Relaxed structures: NbWO4

In NbWO4, every W atom was replaced by Ti, V, Mo or Ta. Each began in the structure of NbWO4, and the atoms and the lattice relaxed within its symmetry.

NbTiO4 (I-4m2), held on the lattice of NbWO4, relaxed in PBE (GPAW):
{"group": "I-4m2", "cell": {"a": 4.002, "c": 8.561}, "sites": [["Nb", "2a", 0, 0, 0], ["O", "4e", 0, 0, 0.2341], ["O", "4f", 0, 0.5, 0.0166], ["Ti", "2c", 0, 0.5, 0.25]]}
